Relaxed structures: MgCd3O4

In MgCd3O4, one Mg atom in 4 was replaced by Ag, Sb or La. All runs used one cell of 32 atoms, in which the atoms and the lattice relaxed.

MgCd3O4 (Amm2), relaxed in PBEsol (Quantum ESPRESSO):
{"group": "Amm2", "cell": {"a": 3.506, "b": 8.628, "c": 8.266}, "sites": [["Cd", "2a", 0, 0, 0.3204], ["Cd", "4e", 0.5, 0.186, 0.9895], ["Mg", "2a", 0, 0, 0.683], ["O", "2b", 0.5, 0, 0.1732], ["O", "2b", 0.5, 0, 0.8011], ["O", "4d", 0, 0.1713, 0.5216]]}

Ag substituting for Mg in MgCd3O4 (Amm2), 1 in 4, spin-polarized, relaxed in r2SCAN (VASP):
{"group": "Imm2", "cell": {"a": 8.636, "b": 14.427, "c": 8.212}, "sites": [["Ag", "2a", 0, 0, 0.7345], ["Cd", "2a", 0, 0, 0.3365], ["Cd", "2b", 0, 0.5, 0.3095], ["Cd", "4d", 0, 0.2481, 0.3129], ["Cd", "8e", 0.1871, 0.373, 0.9869], ["Cd", "8e", 0.1889, 0.124, 0.9933], ["Mg", "2b", 0, 0.5, 0.6788], ["Mg", "4d", 0, 0.2568, 0.675], ["O", "4c", 0.1711, 0.5, 0.5165], ["O", "4c", 0.1838, 0, 0.5228], ["O", "4d", 0, 0.1205, 0.178], ["O", "4d", 0, 0.1416, 0.804], ["O", "4d", 0, 0.3731, 0.1733], ["O", "4d", 0, 0.3775, 0.7933], ["O", "8e", 0.173, 0.2511, 0.5171]]}

Ag substituting for Mg in MgCd3O4 (Amm2), 1 in 4, spin-polarized, relaxed in PBEsol (Quantum ESPRESSO):
{"group": "Imm2", "cell": {"a": 8.579, "b": 14.369, "c": 8.156}, "sites": [["Ag", "2a", 0, 0, 0.7375], ["Cd", "2a", 0, 0, 0.3365], ["Cd", "2b", 0, 0.5, 0.3094], ["Cd", "4d", 0, 0.2479, 0.3112], ["Cd", "8e", 0.1881, 0.3734, 0.9877], ["Cd", "8e", 0.1889, 0.1235, 0.9923], ["Mg", "2b", 0, 0.5, 0.6812], ["Mg", "4d", 0, 0.257, 0.6752], ["O", "4c", 0.1713, 0.5, 0.5162], ["O", "4c", 0.1825, 0, 0.5244], ["O", "4d", 0, 0.1202, 0.1774], ["O", "4d", 0, 0.1409, 0.8036], ["O", "4d", 0, 0.3734, 0.1734], ["O", "4d", 0, 0.3773, 0.796], ["O", "8e", 0.174, 0.2513, 0.515]]}

Sb substituting for Mg in MgCd3O4 (Amm2), 1 in 4, relaxed in r2SCAN (VASP):
{"group": "Imm2", "cell": {"a": 8.531, "b": 14.628, "c": 8.24}, "sites": [["Cd", "2a", 0, 0, 0.3168], ["Cd", "2b", 0, 0.5, 0.316], ["Cd", "4d", 0, 0.2515, 0.3103], ["Cd", "8e", 0.1889, 0.3726, 0.9882], ["Cd", "8e", 0.189, 0.1254, 0.9921], ["Mg", "2b", 0, 0.5, 0.6793], ["Mg", "4d", 0, 0.2609, 0.6742], ["O", "4c", 0.1628, 0, 0.5434], ["O", "4c", 0.1756, 0.5, 0.5206], ["O", "4d", 0, 0.1236, 0.1799], ["O", "4d", 0, 0.1446, 0.7945], ["O", "4d", 0, 0.3768, 0.1726], ["O", "4d", 0, 0.3801, 0.7954], ["O", "8e", 0.1738, 0.2509, 0.5161], ["Sb", "2a", 0, 0, 0.7203]]}

Sb substituting for Mg in MgCd3O4 (Amm2), 1 in 4, relaxed in PBEsol (Quantum ESPRESSO):
{"group": "Imm2", "cell": {"a": 8.472, "b": 14.592, "c": 8.193}, "sites": [["Cd", "2a", 0, 0, 0.3145], ["Cd", "2b", 0, 0.5, 0.3152], ["Cd", "4d", 0, 0.2514, 0.3099], ["Cd", "8e", 0.1892, 0.3725, 0.989], ["Cd", "8e", 0.1896, 0.1253, 0.9922], ["Mg", "2b", 0, 0.5, 0.6807], ["Mg", "4d", 0, 0.2611, 0.6757], ["O", "4c", 0.1649, 0, 0.5392], ["O", "4c", 0.1764, 0.5, 0.5194], ["O", "4d", 0, 0.1238, 0.1797], ["O", "4d", 0, 0.1446, 0.7972], ["O", "4d", 0, 0.3767, 0.1734], ["O", "4d", 0, 0.3802, 0.7976], ["O", "8e", 0.1745, 0.2509, 0.5153], ["Sb", "2a", 0, 0, 0.7192]]}

La substituting for Mg in MgCd3O4 (Amm2), 1 in 4, relaxed in r2SCAN (VASP):
{"group": "Imm2", "cell": {"a": 8.645, "b": 14.441, "c": 8.432}, "sites": [["Cd", "2a", 0, 0, 0.3109], ["Cd", "2b", 0, 0.5, 0.3073], ["Cd", "4d", 0, 0.2567, 0.3226], ["Cd", "8e", 0.1814, 0.372, 0.9772], ["Cd", "8e", 0.1912, 0.1299, 0.0119], ["La", "2a", 0, 0, 0.7006], ["Mg", "2b", 0, 0.5, 0.666], ["Mg", "4d", 0, 0.2546, 0.683], ["O", "4c", 0.1759, 0.5, 0.5076], ["O", "4c", 0.1825, 0, 0.5054], ["O", "4d", 0, 0.1286, 0.1869], ["O", "4d", 0, 0.1435, 0.823], ["O", "4d", 0, 0.3748, 0.1659], ["O", "4d", 0, 0.3793, 0.7849], ["O", "8e", 0.1691, 0.2458, 0.5251]]}

La substituting for Mg in MgCd3O4 (Amm2), 1 in 4, relaxed in PBEsol (Quantum ESPRESSO):
{"group": "Imm2", "cell": {"a": 8.578, "b": 14.419, "c": 8.361}, "sites": [["Cd", "2a", 0, 0, 0.689], ["Cd", "2b", 0, 0.5, 0.6941], ["Cd", "4d", 0, 0.2568, 0.6786], ["Cd", "8e", 0.1823, 0.3721, 0.0226], ["Cd", "8e", 0.1915, 0.1296, 0.9882], ["La", "2a", 0, 0, 0.2985], ["Mg", "2b", 0, 0.5, 0.333], ["Mg", "4d", 0, 0.2545, 0.3158], ["O", "4c", 0.1769, 0.5, 0.4939], ["O", "4c", 0.1835, 0, 0.4944], ["O", "4d", 0, 0.1284, 0.8124], ["O", "4d", 0, 0.1426, 0.1762], ["O", "4d", 0, 0.3748, 0.8339], ["O", "4d", 0, 0.3794, 0.2134], ["O", "8e", 0.1702, 0.2461, 0.4763]]}
